Computed properties of Cu2HgSnS2Se2 (Ama2)

This crystal was derived from Cu2HgSnS2Se2 (Fmm2) by rearranging the Cu and Hg atoms into a pattern of space group Ama2.

The geometry is from r2SCAN (VASP, 500 eV cutoff) under symmetry constraints. Single-point runs followed with the hybrid HSE06 (VASP). Values from PBEsol (Quantum ESPRESSO) follow a separate relaxation.

Computing times, on virtual CPUs of a shared Intel Xeon server
Method | k-points | One run
r2SCAN (VASP) | 4×4×3 | not given
r2SCAN (GPAW) | 4×4×3 | 6 min on 8 CPUs
PBEsol (Quantum ESPRESSO) | 4×4×3 | not given
r2SCAN0 (VASP) | 2×2×2 | not given
HSE06 (VASP) | 2×2×2 | not given
One run is the wall time to compute the 16-atom cell from scratch, at fixed geometry with those k-points, plus any analysis of its bands, orbitals and charges, which differs between methods.

Spin-orbit coupling is left out of the properties listed below, though the crystal holds Hg. The formation energy's elemental references include the S8 molecule.

{"space_group": "Ama2 (No. 40)", "abc_angstrom": [7.912, 8.105, 11.448], "angles": [90, 90, 90], "sites": [["S", "8c", 0.0076, 0.2267, 0.866], ["Cu", "4a", 0, 0, 0.7438], ["Hg", "4a", 0, 0, 0.2593], ["Se", "4b", 0.25, 0.4862, 0.1186], ["Se", "4b", 0.25, 0.02, 0.1017], ["Sn", "4b", 0.25, 0.2455, 0.4896], ["Cu", "4b", 0.75, 0.2367, 0.475]]}

Property | Method and value
Band gap (eV) | r2SCAN gives 0.00, HSE06 gives 0.27, PBEsol gives 0.00
Formation energy (eV/atom) | r2SCAN gives −0.338, PBEsol gives −0.273
Volume per atom (Å³) | r2SCAN gives 22.94, PBEsol gives 22.39

It has no band gap in r2SCAN.

At 0 K, the machine-learned potential PET-OMat-S finds no imaginary vibration at the zone centre. In r2SCAN another ordering, of space group Fmm2, lies 18 meV/atom lower.